Relaxed structures: In3GaSe4

Sheets with different numbers of (100) layers were taken from layered In3GaSe4, stacked as in the bulk. Indices refer to the conventional cell of the ordered crystal (Cm). On the hexagonal axes of the simpler crystal in which Ga and In aren't told apart, (100) is of the type {0001}. Each sheet stands free in vacuum, and its atoms and in-plane lattice relaxed.

In3GaSe4 (Cm), relaxed in PBE+D3(BJ) (GPAW):
{"group": "Cm", "cell": {"a": 16.574, "b": 3.957, "c": 6.873, "beta": 97.95}, "sites": [["Ga", "2a", 0.4991, 0, 0.5038], ["In", "2a", 0.0013, 0, 0.9968], ["In", "2a", 0.1598, 0.5, 0.5559], ["In", "2a", 0.1694, 0, 0.055], ["Se", "2a", 0.2423, 0, 0.4197], ["Se", "2a", 0.2476, 0.5, 0.9104], ["Se", "2a", 0.4236, 0, 0.7931], ["Se", "2a", 0.4301, 0.5, 0.3231]]}
